Relaxed structures from a DFT study of Pb on Si's site in GeSi (F-43m)

They can include metastable forms and reference structures, such as a clean host or a free molecule. Learned potentials proposed many of the starting structures, and made any amorphous part.

A periodic cell (Ge27PbSi26), relaxed in r2SCAN:
54
Lattice="-8.3202 0 8.3202 0 8.3202 8.3202 -8.3202 8.3202 0" pbc="T T T"
Ge -2.775 2.774 0.003
Ge -5.55 5.552 0.004
Ge -2.766 0.006 2.771
Ge -5.543 2.773 2.773
Ge -8.314 5.551 2.768
Ge -0.088 2.876 2.863
Ge -5.397 8.184 2.923
Si -4.158 4.167 4.158
Si -6.93 6.912 4.192
Si -9.723 9.725 4.18
Ge -5.546 0.007 5.547
Ge -8.316 2.775 5.541
Ge -2.769 2.776 5.545
Ge -11.092 5.552 5.546
Ge -8.317 8.328 5.545
Ge -5.548 11.095 5.549
Ge -5.547 5.539 5.552
Si -6.94 4.183 6.918
Si -9.707 6.945 6.932
Si -4.157 6.939 6.931
Si -12.456 9.724 6.909
Si -6.93 9.712 6.936
Si -9.703 12.489 6.933
Ge -5.453 2.878 8.22
Ge -0.137 8.195 8.178
Ge -8.319 5.551 8.319
Ge -11.096 8.328 8.321
Ge -5.543 8.318 8.319
Ge -8.321 11.093 8.318
Ge -11.098 13.86 8.321
Si -9.717 4.182 9.7
Si -12.446 6.91 9.711
Si -6.931 6.939 9.707
Pb -15.24 9.647 9.711
Si -9.703 9.711 9.707
Si -4.159 9.711 9.707
Si -12.464 12.503 9.709
Si -6.932 12.482 9.706
Si -9.734 15.231 9.7
Ge -11.083 5.538 11.09
Ge -5.544 5.55 11.093
Ge -8.319 8.318 11.093
Ge -11.09 11.095 11.089
Si -9.705 6.938 12.48
Si -12.45 9.724 12.508
Si -6.932 9.712 12.476
Si -15.246 12.503 12.494
Si -9.705 12.493 12.478
Si -12.476 15.265 12.479
Ge -11.089 8.322 13.868
Ge -16.635 13.861 13.86
Si -9.728 9.726 15.229
Si -15.255 15.234 15.223
Si -12.48 12.492 15.255

A periodic cell (Ge64PbSi63), relaxed in r2SCAN:
128
Lattice="-11.0936 0 11.0936 0 11.0936 11.0936 -11.0936 11.0936 0" pbc="T T T"
Ge -2.77 2.77 0
Ge -8.323 8.319 0.001
Ge -5.544 2.773 2.774
Ge -8.319 5.548 2.775
Ge -2.792 5.563 2.777
Ge -11.092 8.32 2.771
Ge -0.125 2.896 2.9
Ge -8.199 10.969 2.893
Si -4.163 4.16 4.165
Si -6.933 6.936 4.16
Si -9.703 9.671 4.193
Si -12.512 12.477 4.193
Ge -8.32 2.774 5.55
Ge -5.549 5.55 5.546
Ge -13.866 8.32 5.547
Ge -2.775 8.32 5.548
Ge -11.089 11.093 5.549
Ge -8.321 13.864 5.546
Ge -0.002 5.562 5.563
Ge -8.324 8.298 5.569
Ge -13.884 13.864 5.564
Si -6.929 4.159 6.932
Si -9.714 6.93 6.938
Si -4.16 6.932 6.934
Si -12.482 9.709 6.935
Si -6.932 9.704 6.932
Si -15.254 12.476 6.932
Si -9.704 12.479 6.935
Si -12.483 15.254 6.934
Ge -11.093 2.771 8.323
Ge -13.865 5.545 8.322
Ge -2.772 5.548 8.321
Ge -8.317 5.564 8.302
Ge -16.641 8.32 8.322
Ge -11.094 8.325 8.323
Ge -5.547 8.321 8.319
Ge -13.865 11.099 8.323
Ge -8.317 11.091 8.319
Ge -2.795 11.092 8.298
Ge -16.622 13.863 8.304
Ge -11.093 13.869 8.317
Ge -5.55 13.868 8.324
Ge -8.323 16.637 8.324
Si -9.701 4.192 9.674
Si -12.479 6.934 9.708
Si -6.931 6.935 9.704
Si -15.252 9.708 9.705
Si -9.704 9.709 9.709
Si -4.159 9.702 9.705
Si -17.994 12.478 9.675
Si -12.477 12.485 9.709
Si -6.935 12.477 9.71
Si -15.252 15.254 9.703
Si -9.71 15.251 9.711
Si -12.481 18.029 9.705
Ge -8.195 2.894 10.971
Ge -0.122 10.968 10.97
Ge -11.092 5.545 11.094
Ge -5.53 5.563 11.092
Ge -13.864 8.325 11.094
Ge -8.319 8.318 11.092
Ge -16.638 11.094 11.097
Ge -11.094 11.094 11.094
Ge -5.544 11.091 11.091
Ge -13.87 13.868 11.093
Ge -8.32 13.867 11.096
Ge -11.095 16.645 11.093
Ge -5.548 16.638 11.094
Ge -13.889 19.39 11.098
Si -12.513 4.192 12.484
Si -15.248 6.93 12.474
Si -9.708 6.934 12.479
Si -17.994 9.672 12.482
Si -12.478 9.708 12.483
Si -6.935 9.709 12.478
Pb -20.802 12.476 12.48
Si -15.251 12.479 12.482
Si -9.706 12.479 12.48
Si -4.161 12.48 12.477
Si -17.994 15.285 12.478
Si -12.476 15.251 12.476
Si -6.933 15.252 12.482
Si -15.258 18.023 12.488
Si -9.705 18.025 12.481
Si -12.514 20.765 12.477
Ge -8.322 5.547 13.866
Ge -16.618 8.299 13.863
Ge -11.094 8.319 13.869
Ge -5.549 8.325 13.868
Ge -13.869 11.091 13.87
Ge -8.319 11.095 13.868
Ge -2.775 11.094 13.863
Ge -16.642 13.863 13.866
Ge -11.092 13.867 13.866
Ge -13.862 16.638 13.864
Si -12.482 6.935 15.256
Si -15.254 9.703 15.255
Si -9.709 9.709 15.253
Si -17.995 12.473 15.286
Si -12.477 12.478 15.251
Si -6.934 12.483 15.254
Si -20.802 15.285 15.286
Si -15.252 15.253 15.25
Si -9.704 15.252 15.253
Si -18.026 18.027 15.253
Si -12.479 18.026 15.252
Si -15.252 20.8 15.254
Ge -8.319 8.324 16.637
Ge -11.096 11.092 16.643
Ge -5.548 11.093 16.638
Ge -13.863 13.868 16.636
Ge -16.641 16.637 16.64
Ge -11.093 16.638 16.639
Ge -16.62 11.095 16.66
Si -12.481 9.702 18.028
Si -15.253 12.49 18.027
Si -9.709 12.48 18.026
Si -18.029 15.253 18.028
Si -12.479 15.252 18.027
Si -20.792 18.023 18.022
Si -15.254 18.025 18.027
Si -18.026 20.8 18.027
Ge -8.323 11.094 19.412
Ge -22.182 19.39 19.391
Si -12.514 12.472 20.766
Si -15.252 15.252 20.802
Si -18.028 18.026 20.801
Si -20.803 20.766 20.766

A periodic cell (Ge27PbSi26), relaxed in HSE06:
54
Lattice="-8.3202 0 8.3202 0 8.3202 8.3202 -8.3202 8.3202 0" pbc="T T T"
Ge -2.772 2.773 0.002
Ge -5.551 5.552 0.005
Ge -2.768 0.006 2.769
Ge -5.542 2.774 2.774
Ge -8.313 5.552 2.767
Ge -0.086 2.868 2.862
Ge -5.411 8.196 2.908
Si -4.157 4.167 4.16
Si -6.926 6.914 4.187
Si -9.722 9.721 4.178
Ge -5.547 0.006 5.547
Ge -8.316 2.773 5.544
Ge -11.091 5.552 5.546
Ge -8.315 8.326 5.545
Ge -11.09 11.09 5.545
Ge -5.548 11.094 5.549
Ge -5.548 5.539 5.553
Si -6.935 4.179 6.92
Si -9.704 6.946 6.934
Si -4.158 6.938 6.933
Si -12.459 9.722 6.912
Si -6.931 9.714 6.937
Si -9.706 12.487 6.931
Ge -5.457 2.869 8.226
Ge -0.123 8.205 8.191
Ge -8.317 5.548 8.32
Ge -11.095 8.326 8.323
Ge -5.543 8.32 8.319
Ge -8.319 11.096 8.318
Ge -11.096 13.86 8.323
Si -9.715 4.179 9.704
Si -12.449 6.912 9.714
Si -6.931 6.941 9.705
Pb -15.245 9.662 9.711
Si -9.702 9.714 9.705
Si -4.16 9.714 9.706
Si -12.466 12.501 9.706
Si -6.931 12.483 9.707
Si -9.732 15.236 9.698
Ge -11.083 5.538 11.089
Ge -5.545 5.548 11.091
Ge -8.319 8.32 11.093
Ge -11.091 11.093 11.088
Si -9.703 6.938 12.48
Si -12.455 9.72 12.504
Si -6.932 9.714 12.476
Si -15.249 12.501 12.492
Si -9.704 12.492 12.477
Si -12.479 15.266 12.478
Ge -11.09 8.322 13.868
Ge -16.633 13.859 13.861
Si -9.725 9.72 15.231
Si -15.257 15.236 15.224
Si -12.48 12.492 15.255

A periodic cell (Ge27PbSi26), relaxed in DD-RSH-CAM:
54
Lattice="-8.3202 0 8.3202 0 8.3202 8.3202 -8.3202 8.3202 0" pbc="T T T"
Ge -2.775 2.774 0.003
Ge -5.55 5.552 0.004
Ge -2.766 0.006 2.771
Ge -5.543 2.773 2.773
Ge -8.314 5.551 2.768
Ge -0.088 2.876 2.863
Ge -5.397 8.184 2.923
Si -4.158 4.167 4.158
Si -6.93 6.912 4.192
Si -9.723 9.725 4.18
Ge -5.546 0.007 5.547
Ge -8.316 2.775 5.541
Ge -2.769 2.776 5.545
Ge -11.092 5.552 5.546
Ge -8.317 8.328 5.545
Ge -5.548 11.095 5.549
Ge -5.547 5.539 5.552
Si -6.94 4.183 6.918
Si -9.707 6.945 6.932
Si -4.157 6.939 6.931
Si -12.456 9.724 6.909
Si -6.93 9.712 6.936
Si -9.703 12.489 6.933
Ge -5.453 2.878 8.22
Ge -0.137 8.195 8.178
Ge -8.319 5.551 8.319
Ge -11.096 8.328 8.321
Ge -5.543 8.318 8.319
Ge -8.321 11.093 8.318
Ge -11.098 13.86 8.321
Si -9.717 4.182 9.7
Si -12.446 6.91 9.711
Si -6.931 6.939 9.707
Pb -15.24 9.647 9.711
Si -9.703 9.711 9.707
Si -4.159 9.711 9.707
Si -12.464 12.503 9.709
Si -6.932 12.482 9.706
Si -9.734 15.231 9.7
Ge -11.083 5.538 11.09
Ge -5.544 5.55 11.093
Ge -8.319 8.318 11.093
Ge -11.09 11.095 11.089
Si -9.705 6.938 12.48
Si -12.45 9.724 12.508
Si -6.932 9.712 12.476
Si -15.246 12.503 12.494
Si -9.705 12.493 12.478
Si -12.476 15.265 12.479
Ge -11.089 8.322 13.868
Ge -16.635 13.861 13.86
Si -9.728 9.726 15.229
Si -15.255 15.234 15.223
Si -12.48 12.492 15.255
